Crystal record: Cd5Zn3S7Te (Cm)

The starting structure is that of CdS (P6_3mc), with 3/8 of the Cd replaced by Zn and 1/8 of the S replaced by Te in one ordered arrangement.

The geometry is from HSE06 (VASP, 450 eV cutoff) under symmetry constraints. Values from r2SCAN (VASP) follow a separate relaxation.

Computing times, on virtual CPUs of a shared Intel Xeon server
Method | k-points | One run
HSE06 (VASP) | 2×2×2 | not given
r2SCAN (VASP) | 4×4×4 | not given
GLLB-SC (GPAW) | 4×4×4 | 2.8 min on 4 CPUs
TASK (VASP) | 4×4×4 | not given
CAM-B3LYP (VASP) | 2×2×2 | not given
One run is the wall time to compute the 16-atom cell from scratch, at fixed geometry with those k-points, plus any analysis of its bands, orbitals and charges, which differs between methods. Semilocal runs correct the energies, forces and stresses of HSE06 (VASP) for a coarse k-mesh, and a single run's time leaves them out.

Spin-orbit coupling is left out of the properties listed below, though the crystal holds Te. The formation energy's elemental references include the S8 molecule. The HSE06 k-mesh is coarse, which can put its gap about 0.1 eV off.

data_Cd5Zn3S7Te
_symmetry_space_group_name_H-M 'Cm'
_symmetry_Int_Tables_number 8
_cell_length_a 14.276
_cell_length_b 8.175
_cell_length_c 6.671
_cell_angle_alpha 90
_cell_angle_beta 90.39
_cell_angle_gamma 90
loop_
_atom_site_label
_atom_site_fract_x
_atom_site_fract_y
_atom_site_fract_z
S1 0.0911 0.2473 0.8921
S2 0.6612 0 0.3563
S3 0.175 0 0.3647
S4 0.4155 0.2303 0.3878
S5 0.3211 0 0.8591
Zn1 0.6553 0 0.0062
Zn2 0.1695 0 0.0069
Zn3 0.3299 0 0.5033
Cd1 0.0863 0.2474 0.5078
Cd2 0.8325 0 0.456
Cd3 0.4217 0.2284 0.0068
Te1 0.8262 0 0.8747

Method | Band gap (eV) | Formation energy (eV/atom) | Volume per atom (Å³)
HSE06 | 2.00 | −0.756 | 24.33
r2SCAN | 1.47 | −0.792 | 24.10

In HSE06 the gap is direct; the valence edge is mainly S p and Te p; the conduction edge is mainly S s, Cd s and Zn s. CAM-B3LYP typically makes a semiconductor's gap 2.5 eV too wide. The hybrid CAM-B3LYP in the program VASP disagrees on the band gap, giving 4.62 eV. PBEsol in the program VASP disagrees on the band gap, giving 0.95 eV.

At 0 K, the machine-learned potential PET-OMat-S finds no imaginary vibration in a supercell of 32 atoms.